Relaxed structures from a DFT study of InGaZnO4 (R3m) with Al on 25% of the Ga sites (3.1×10²¹ cm⁻³); crystal with Ga and Zn in separate layers, periodic array of neutral dopants, at the undoped r2SCAN lattice

They can include metastable forms, forms that only their symmetry keeps from distorting, and reference structures, such as a clean host or a free molecule. Many lattices were held, and may come from another functional.

A doped cell (AlGa3In4Zn4O16), relaxed in r2SCAN on the undoped crystal's lattice:
{"group": "R3m", "cell": {"a": 6.621, "c": 25.765}, "sites": [["Al", "3a", 0, 0, 0.0683], ["Ga", "9b", 0.1672, 0.3344, 0.402], ["In", "3a", 0, 0, 0.2851], ["In", "9b", 0.1672, 0.3344, 0.6183], ["O", "3a", 0, 0, 0.1426], ["O", "3a", 0, 0, 0.4027], ["O", "3a", 0, 0, 0.5769], ["O", "3a", 0, 0, 0.9944], ["O", "9b", 0.167, 0.334, 0.9102], ["O", "9b", 0.1673, 0.3346, 0.3264], ["O", "9b", 0.1675, 0.3349, 0.4782], ["O", "9b", 0.172, 0.344, 0.7356], ["Zn", "3a", 0, 0, 0.5002], ["Zn", "9b", 0.1682, 0.3364, 0.8335]]}
